Crystal record: HoMn12B6 (R-3m)

The starting structure is that of HoCo12B6 (R-3m), with Co replaced by Mn.

Method
VASP relaxed the atoms and the lattice in PBE, with PBE PAW potentials (B, Mn_pv, Ho_3), a 520 eV cutoff, Gaussian smearing of 0.1 eV and 5×5×5 k-points along the computed cell's own vectors. The spins are collinear and spin–orbit coupling is left out, so no moment has an orbital part. An atom's moment is the part within a sphere round it, so the atoms' moments needn't add up to the cell's. In a test, such moments on V to Ni lay typically 0.2 to 0.4 μB from measured ordered moments. In a test, a search of spin orders like the one below ended with antiparallel spins for three in four known antiferromagnets, and with parallel ones for seven in eight ferromagnets.

Computing times, on virtual CPUs of a shared server
Method | k-points | Work | Runs | Total CPU time
PBE (VASP) | 5×5×5 | 1 cell of 19 atoms, relaxed | 7 | 4.8 h
A total includes any relaxation, mostly from another method's geometry, and further runs for band edges, spin states, other properties or references, whose cells and meshes can differ.

The 4f electrons of Ho are frozen in the core, as in Ho³⁺, so no computed moment includes theirs. By Hund's rules the free ion has 10 μB, from spin and orbit together, and a crystal's field can lower that. The PBE formation energy is against the pure elements, each relaxed by the same method, and has no fitted corrections. In a test on known compounds, such values lay typically 0.05 eV per atom from measured enthalpies, and over 0.18 in one case of ten. It doesn't show whether the crystal is stable against other compounds.

Results
Property | Method and value
Net spin moment of the 19-atom cell, without the 4f electrons of Ho | PBE gives 11.37 μB
Formation energy | PBE gives −0.269 eV/atom
Volume | PBE gives 10.28 Å³ per atom

In PBE the state given has parallel spins, and no gap or one of under 0.1 eV. Its spins started with sizes of 4 μB on Mn. The crystal was first relaxed from a start with parallel spins, and two other patterns of signs were then tried at that geometry. The first state is the one given. The nearest other had antiparallel spins that cancel, and lay 12 meV per atom of Mn above it. An order that wasn't tried may lie lower. The relaxation kept the symmetry of the atoms and their starting spins. Any distortions of under 0.02 Å were then averaged out.

Structure
The crystal is trigonal, R-3m (No. 166, hexagonal axes), with a = 9.532 Å, c = 7.450 Å. These and the sites are of the conventional cell, and the computed one has 19 atoms.

Element | Site | Position | Spin moment in PBE, without the 4f electrons of Ho (μB)
B | 18h | 0.1766, 0.3532, 0.0645 | −0.06
Mn | 18g | 0, 0.3765, 1/2 | 0.36
Mn | 18h | 0.0893, 0.1787, 0.3598 | 1.60
Ho | 3a | 0, 0, 0 | −0.11